Computed properties of Au2Cu2Sn (P4/mbm)

The starting structure is a calculated one from the Alexandria database (agm002973730).

The geometry is from r2SCAN (our DFT code, 500 eV cutoff) under symmetry constraints. Values from PBEsol (our DFT code) and the machine-learned potential PET-OMat-S follow a separate relaxation.

Computing times, on virtual CPUs of a shared AMD EPYC server
Method | k-points | One run
r2SCAN (our DFT code) | 5×5×9 | 73 s on 1 CPU
r2SCAN (GPAW) | 5×5×9 | not given
PBEsol (our DFT code) | 5×5×9 | 46 s on 1 CPU
HSE06 (our DFT code) | 5×5×9 | 2.3 min on 8 CPUs
PET-OMat-S | n/a | under 1 s on 1 CPU
One run is the wall time to compute the 10-atom cell from scratch, at fixed geometry with those k-points, plus any analysis of its bands, orbitals and charges, which differs between methods.

The density of states is a broadened average over interpolated bands, and can be 20% or more from the value at the Fermi level itself.

Formation energy (eV/atom): r2SCAN gives 0.009, PBEsol gives −0.043, PET-OMat-S gives −0.043
Volume per atom (Å³): r2SCAN gives 16.42, PBEsol gives 16.05, PET-OMat-S gives 16.95
Bulk modulus (GPa): PBEsol gives 132, PET-OMat-S gives 108
Density of states at E_F (states/eV per atom): r2SCAN gives 0.23, PBEsol gives 0.24
Highest phonon at Γ (cm⁻¹): PBEsol gives 213, PET-OMat-S gives 198

It has no band gap in r2SCAN. It has none in HSE06 either.

At 0 K, PBEsol finds a vibration that is very soft or unstable.

The crystal is tetragonal (P4/mbm). Its primitive cell in extended XYZ format, in Å:
10
Lattice="6.9888 0 0 0 6.9888 0 0 0 3.3612" pbc="T T T"
Cu 0.939 4.434 0
Cu 6.049 2.555 0
Cu 2.555 0.939 0
Cu 4.434 6.049 0
Sn 0 0 0
Sn 3.494 3.494 0
Au 2.392 5.887 1.681
Au 4.597 1.102 1.681
Au 1.102 2.392 1.681
Au 5.887 4.597 1.681